Relaxed structures: Cd3Hg3S4Se2

In Cd3Hg3S4Se2, every Cd atom was replaced by Be, Mg or Pb. Each began in the structure of Cd3Hg3S4Se2, and the atoms and the lattice relaxed within its symmetry.

Cd3Hg3S4Se2 (P3m1), relaxed in vdW-DF3-opt2 (Quantum ESPRESSO):
{"group": "P3m1", "cell": {"a": 4.226, "c": 20.774}, "sites": [["Cd", "1b", "1/3", "2/3", 0.9891], ["Cd", "1c", "2/3", "1/3", 0.5047], ["Cd", "1c", "2/3", "1/3", 0.8288], ["Hg", "1b", "1/3", "2/3", 0.3439], ["Hg", "1b", "1/3", "2/3", 0.6675], ["Hg", "1c", "2/3", "1/3", 0.1664], ["S", "1b", "1/3", "2/3", 0.4671], ["S", "1b", "1/3", "2/3", 0.7916], ["S", "1c", "2/3", "1/3", 0.6274], ["S", "1c", "2/3", "1/3", 0.9519], ["Se", "1b", "1/3", "2/3", 0.1173], ["Se", "1c", "2/3", "1/3", 0.2943]]}

Cd3Hg3S4Se2 (P3m1), relaxed in B3PW91 (VASP):
{"group": "P3m1", "cell": {"a": 4.253, "c": 20.826}, "sites": [["Cd", "1b", "1/3", "2/3", 0.9897], ["Cd", "1c", "2/3", "1/3", 0.5041], ["Cd", "1c", "2/3", "1/3", 0.8288], ["Hg", "1b", "1/3", "2/3", 0.3429], ["Hg", "1b", "1/3", "2/3", 0.6671], ["Hg", "1c", "2/3", "1/3", 0.1663], ["S", "1b", "1/3", "2/3", 0.4667], ["S", "1b", "1/3", "2/3", 0.7913], ["S", "1c", "2/3", "1/3", 0.6277], ["S", "1c", "2/3", "1/3", 0.9521], ["Se", "1b", "1/3", "2/3", 0.1184], ["Se", "1c", "2/3", "1/3", 0.2949]]}

Be3Hg3S4Se2 (P3m1), unstable to distortion according to a learned potential, relaxed in PBEsol (our DFT code):
{"group": "P3m1", "cell": {"a": 3.758, "c": 19.764}, "sites": [["Be", "1b", "1/3", "2/3", 0.9743], ["Be", "1c", "2/3", "1/3", 0.5144], ["Be", "1c", "2/3", "1/3", 0.8381], ["Hg", "1b", "1/3", "2/3", 0.3599], ["Hg", "1b", "1/3", "2/3", 0.6821], ["Hg", "1c", "2/3", "1/3", 0.1581], ["S", "1b", "1/3", "2/3", 0.484], ["S", "1b", "1/3", "2/3", 0.8064], ["S", "1c", "2/3", "1/3", 0.6183], ["S", "1c", "2/3", "1/3", 0.9431], ["Se", "1b", "1/3", "2/3", 0.085], ["Se", "1c", "2/3", "1/3", 0.2863]]}

Be3Hg3S4Se2 (P3m1), unstable to distortion according to a learned potential, relaxed in vdW-DF3-opt2 (Quantum ESPRESSO):
{"group": "P3m1", "cell": {"a": 3.763, "c": 19.981}, "sites": [["Be", "1b", "1/3", "2/3", 0.9748], ["Be", "1c", "2/3", "1/3", 0.5146], ["Be", "1c", "2/3", "1/3", 0.8387], ["Hg", "1b", "1/3", "2/3", 0.3601], ["Hg", "1b", "1/3", "2/3", 0.683], ["Hg", "1c", "2/3", "1/3", 0.158], ["S", "1b", "1/3", "2/3", 0.4841], ["S", "1b", "1/3", "2/3", 0.807], ["S", "1c", "2/3", "1/3", 0.6175], ["S", "1c", "2/3", "1/3", 0.9429], ["Se", "1b", "1/3", "2/3", 0.0839], ["Se", "1c", "2/3", "1/3", 0.2855]]}

Be3Hg3S4Se2 (P3m1), unstable to distortion according to a learned potential, relaxed in HSE06 (our DFT code):
{"group": "P3m1", "cell": {"a": 3.803, "c": 19.756}, "sites": [["Be", "1b", "1/3", "2/3", 0.9755], ["Be", "1c", "2/3", "1/3", 0.5144], ["Be", "1c", "2/3", "1/3", 0.8389], ["Hg", "1b", "1/3", "2/3", 0.3583], ["Hg", "1b", "1/3", "2/3", 0.6812], ["Hg", "1c", "2/3", "1/3", 0.1573], ["S", "1b", "1/3", "2/3", 0.4832], ["S", "1b", "1/3", "2/3", 0.8064], ["S", "1c", "2/3", "1/3", 0.6185], ["S", "1c", "2/3", "1/3", 0.9437], ["Se", "1b", "1/3", "2/3", 0.086], ["Se", "1c", "2/3", "1/3", 0.2865]]}

Be3Hg3S4Se2 (P3m1), unstable to distortion according to a learned potential, relaxed in B3PW91 (VASP):
{"group": "P3m1", "cell": {"a": 3.82, "c": 19.826}, "sites": [["Be", "1b", "1/3", "2/3", 0.9756], ["Be", "1c", "2/3", "1/3", 0.5146], ["Be", "1c", "2/3", "1/3", 0.8391], ["Hg", "1b", "1/3", "2/3", 0.3583], ["Hg", "1b", "1/3", "2/3", 0.6812], ["Hg", "1c", "2/3", "1/3", 0.1571], ["S", "1b", "1/3", "2/3", 0.4833], ["S", "1b", "1/3", "2/3", 0.8065], ["S", "1c", "2/3", "1/3", 0.6184], ["S", "1c", "2/3", "1/3", 0.9436], ["Se", "1b", "1/3", "2/3", 0.0857], ["Se", "1c", "2/3", "1/3", 0.2865]]}

Mg3Hg3S4Se2 (P3m1), relaxed in PBEsol (our DFT code):
{"group": "P3m1", "cell": {"a": 4.157, "c": 20.1}, "sites": [["Hg", "1b", "1/3", "2/3", 0.3467], ["Hg", "1b", "1/3", "2/3", 0.6693], ["Hg", "1c", "2/3", "1/3", 0.1634], ["Mg", "1b", "1/3", "2/3", 0.9827], ["Mg", "1c", "2/3", "1/3", 0.505], ["Mg", "1c", "2/3", "1/3", 0.8285], ["S", "1b", "1/3", "2/3", 0.4731], ["S", "1b", "1/3", "2/3", 0.7966], ["S", "1c", "2/3", "1/3", 0.6277], ["S", "1c", "2/3", "1/3", 0.9504], ["Se", "1b", "1/3", "2/3", 0.112], ["Se", "1c", "2/3", "1/3", 0.2946]]}

Mg3Hg3S4Se2 (P3m1), relaxed in vdW-DF3-opt2 (Quantum ESPRESSO):
{"group": "P3m1", "cell": {"a": 4.163, "c": 20.332}, "sites": [["Hg", "1b", "1/3", "2/3", 0.3471], ["Hg", "1b", "1/3", "2/3", 0.6704], ["Hg", "1c", "2/3", "1/3", 0.1634], ["Mg", "1b", "1/3", "2/3", 0.9833], ["Mg", "1c", "2/3", "1/3", 0.5052], ["Mg", "1c", "2/3", "1/3", 0.8294], ["S", "1b", "1/3", "2/3", 0.4732], ["S", "1b", "1/3", "2/3", 0.7971], ["S", "1c", "2/3", "1/3", 0.6264], ["S", "1c", "2/3", "1/3", 0.9501], ["Se", "1b", "1/3", "2/3", 0.1106], ["Se", "1c", "2/3", "1/3", 0.2937]]}

Mg3Hg3S4Se2 (P3m1), relaxed in HSE06 (our DFT code):
{"group": "P3m1", "cell": {"a": 4.172, "c": 20.257}, "sites": [["Hg", "1b", "1/3", "2/3", 0.3463], ["Hg", "1b", "1/3", "2/3", 0.6697], ["Hg", "1c", "2/3", "1/3", 0.1631], ["Mg", "1b", "1/3", "2/3", 0.9833], ["Mg", "1c", "2/3", "1/3", 0.5052], ["Mg", "1c", "2/3", "1/3", 0.8294], ["S", "1b", "1/3", "2/3", 0.4727], ["S", "1b", "1/3", "2/3", 0.7966], ["S", "1c", "2/3", "1/3", 0.6271], ["S", "1c", "2/3", "1/3", 0.9503], ["Se", "1b", "1/3", "2/3", 0.1117], ["Se", "1c", "2/3", "1/3", 0.2944]]}

Mg3Hg3S4Se2 (P3m1), relaxed in B3PW91 (VASP):
{"group": "P3m1", "cell": {"a": 4.182, "c": 20.348}, "sites": [["Hg", "1b", "1/3", "2/3", 0.3466], ["Hg", "1b", "1/3", "2/3", 0.6701], ["Hg", "1c", "2/3", "1/3", 0.1629], ["Mg", "1b", "1/3", "2/3", 0.9831], ["Mg", "1c", "2/3", "1/3", 0.5054], ["Mg", "1c", "2/3", "1/3", 0.8296], ["S", "1b", "1/3", "2/3", 0.4731], ["S", "1b", "1/3", "2/3", 0.797], ["S", "1c", "2/3", "1/3", 0.6269], ["S", "1c", "2/3", "1/3", 0.9502], ["Se", "1b", "1/3", "2/3", 0.111], ["Se", "1c", "2/3", "1/3", 0.2942]]}

Pb3Hg3S4Se2 (P3m1), unstable to distortion according to a learned potential, relaxed in PBEsol (our DFT code):
{"group": "P3m1", "cell": {"a": 4.289, "c": 23.204}, "sites": [["Hg", "1b", "1/3", "2/3", 0.3346], ["Hg", "1b", "1/3", "2/3", 0.66], ["Hg", "1c", "2/3", "1/3", 0.1809], ["Pb", "1b", "1/3", "2/3", 0.0078], ["Pb", "1c", "2/3", "1/3", 0.4999], ["Pb", "1c", "2/3", "1/3", 0.8252], ["S", "1b", "1/3", "2/3", 0.4463], ["S", "1b", "1/3", "2/3", 0.7723], ["S", "1c", "2/3", "1/3", 0.6306], ["S", "1c", "2/3", "1/3", 0.9527], ["Se", "1b", "1/3", "2/3", 0.1423], ["Se", "1c", "2/3", "1/3", 0.2973]]}

Pb3Hg3S4Se2 (P3m1), unstable to distortion according to a learned potential, relaxed in vdW-DF3-opt2 (Quantum ESPRESSO):
{"group": "P3m1", "cell": {"a": 4.312, "c": 23.4}, "sites": [["Hg", "1b", "1/3", "2/3", 0.3345], ["Hg", "1b", "1/3", "2/3", 0.6603], ["Hg", "1c", "2/3", "1/3", 0.1807], ["Pb", "1b", "1/3", "2/3", 0.0079], ["Pb", "1c", "2/3", "1/3", 0.5002], ["Pb", "1c", "2/3", "1/3", 0.8258], ["S", "1b", "1/3", "2/3", 0.4466], ["S", "1b", "1/3", "2/3", 0.7729], ["S", "1c", "2/3", "1/3", 0.63], ["S", "1c", "2/3", "1/3", 0.9527], ["Se", "1b", "1/3", "2/3", 0.1414], ["Se", "1c", "2/3", "1/3", 0.297]]}

Pb3Hg3S4Se2 (P3m1), unstable to distortion according to a learned potential, relaxed in HSE06 (our DFT code):
{"group": "P3m1", "cell": {"a": 4.323, "c": 23.581}, "sites": [["Hg", "1b", "1/3", "2/3", 0.3334], ["Hg", "1b", "1/3", "2/3", 0.6596], ["Hg", "1c", "2/3", "1/3", 0.1813], ["Pb", "1b", "1/3", "2/3", 0.0076], ["Pb", "1c", "2/3", "1/3", 0.4984], ["Pb", "1c", "2/3", "1/3", 0.824], ["S", "1b", "1/3", "2/3", 0.4461], ["S", "1b", "1/3", "2/3", 0.7723], ["S", "1c", "2/3", "1/3", 0.6309], ["S", "1c", "2/3", "1/3", 0.954], ["Se", "1b", "1/3", "2/3", 0.1442], ["Se", "1c", "2/3", "1/3", 0.2981]]}

Pb3Hg3S4Se2 (P3m1), unstable to distortion according to a learned potential, relaxed in B3PW91 (VASP):
{"group": "P3m1", "cell": {"a": 4.341, "c": 23.644}, "sites": [["Hg", "1b", "1/3", "2/3", 0.3335], ["Hg", "1b", "1/3", "2/3", 0.6598], ["Hg", "1c", "2/3", "1/3", 0.1809], ["Pb", "1b", "1/3", "2/3", 0.0073], ["Pb", "1c", "2/3", "1/3", 0.4985], ["Pb", "1c", "2/3", "1/3", 0.8242], ["S", "1b", "1/3", "2/3", 0.4467], ["S", "1b", "1/3", "2/3", 0.7729], ["S", "1c", "2/3", "1/3", 0.6308], ["S", "1c", "2/3", "1/3", 0.954], ["Se", "1b", "1/3", "2/3", 0.1435], ["Se", "1c", "2/3", "1/3", 0.298]]}

Mg3Hg3S4Se2 (P3m1), held on the lattice of Cd3Hg3S4Se2, relaxed in r2SCAN (our DFT code):
{"group": "P3m1", "cell": {"a": 4.237, "c": 20.723}, "sites": [["Hg", "1b", "1/3", "2/3", 0.3462], ["Hg", "1b", "1/3", "2/3", 0.6697], ["Hg", "1c", "2/3", "1/3", 0.1635], ["Mg", "1b", "1/3", "2/3", 0.9841], ["Mg", "1c", "2/3", "1/3", 0.5055], ["Mg", "1c", "2/3", "1/3", 0.8296], ["S", "1b", "1/3", "2/3", 0.4723], ["S", "1b", "1/3", "2/3", 0.7961], ["S", "1c", "2/3", "1/3", 0.6267], ["S", "1c", "2/3", "1/3", 0.95], ["Se", "1b", "1/3", "2/3", 0.112], ["Se", "1c", "2/3", "1/3", 0.2943]]}

Mg3Hg3S4Se2 (P3m1), held on the lattice of Cd3Hg3S4Se2, relaxed in PBEsol (our DFT code):
{"group": "P3m1", "cell": {"a": 4.198, "c": 20.564}, "sites": [["Hg", "1b", "1/3", "2/3", 0.3465], ["Hg", "1b", "1/3", "2/3", 0.6693], ["Hg", "1c", "2/3", "1/3", 0.1643], ["Mg", "1b", "1/3", "2/3", 0.9841], ["Mg", "1c", "2/3", "1/3", 0.5055], ["Mg", "1c", "2/3", "1/3", 0.8289], ["S", "1b", "1/3", "2/3", 0.4716], ["S", "1b", "1/3", "2/3", 0.7953], ["S", "1c", "2/3", "1/3", 0.6272], ["S", "1c", "2/3", "1/3", 0.9499], ["Se", "1b", "1/3", "2/3", 0.113], ["Se", "1c", "2/3", "1/3", 0.2945]]}

Mg3Hg3S4Se2 (P3m1), held on the lattice of Cd3Hg3S4Se2, relaxed in vdW-DF3-opt2 (Quantum ESPRESSO):
{"group": "P3m1", "cell": {"a": 4.226, "c": 20.773}, "sites": [["Hg", "1b", "1/3", "2/3", 0.3465], ["Hg", "1b", "1/3", "2/3", 0.6702], ["Hg", "1c", "2/3", "1/3", 0.1638], ["Mg", "1b", "1/3", "2/3", 0.9842], ["Mg", "1c", "2/3", "1/3", 0.5056], ["Mg", "1c", "2/3", "1/3", 0.8296], ["S", "1b", "1/3", "2/3", 0.4721], ["S", "1b", "1/3", "2/3", 0.7963], ["S", "1c", "2/3", "1/3", 0.6263], ["S", "1c", "2/3", "1/3", 0.9499], ["Se", "1b", "1/3", "2/3", 0.1116], ["Se", "1c", "2/3", "1/3", 0.2938]]}

Mg3Hg3S4Se2 (P3m1), held on the lattice of Cd3Hg3S4Se2, relaxed in HSE06 (our DFT code):
{"group": "P3m1", "cell": {"a": 4.24, "c": 20.717}, "sites": [["Hg", "1b", "1/3", "2/3", 0.3457], ["Hg", "1b", "1/3", "2/3", 0.6694], ["Hg", "1c", "2/3", "1/3", 0.1635], ["Mg", "1b", "1/3", "2/3", 0.9845], ["Mg", "1c", "2/3", "1/3", 0.5055], ["Mg", "1c", "2/3", "1/3", 0.8296], ["S", "1b", "1/3", "2/3", 0.4716], ["S", "1b", "1/3", "2/3", 0.7957], ["S", "1c", "2/3", "1/3", 0.6269], ["S", "1c", "2/3", "1/3", 0.9501], ["Se", "1b", "1/3", "2/3", 0.1129], ["Se", "1c", "2/3", "1/3", 0.2947]]}

Mg3Hg3S4Se2 (P3m1), held on the lattice of Cd3Hg3S4Se2, relaxed in B3PW91 (VASP):
{"group": "P3m1", "cell": {"a": 4.253, "c": 20.826}, "sites": [["Hg", "1b", "1/3", "2/3", 0.3459], ["Hg", "1b", "1/3", "2/3", 0.6698], ["Hg", "1c", "2/3", "1/3", 0.1632], ["Mg", "1b", "1/3", "2/3", 0.9842], ["Mg", "1c", "2/3", "1/3", 0.5056], ["Mg", "1c", "2/3", "1/3", 0.8299], ["S", "1b", "1/3", "2/3", 0.472], ["S", "1b", "1/3", "2/3", 0.7961], ["S", "1c", "2/3", "1/3", 0.6268], ["S", "1c", "2/3", "1/3", 0.95], ["Se", "1b", "1/3", "2/3", 0.1122], ["Se", "1c", "2/3", "1/3", 0.2945]]}
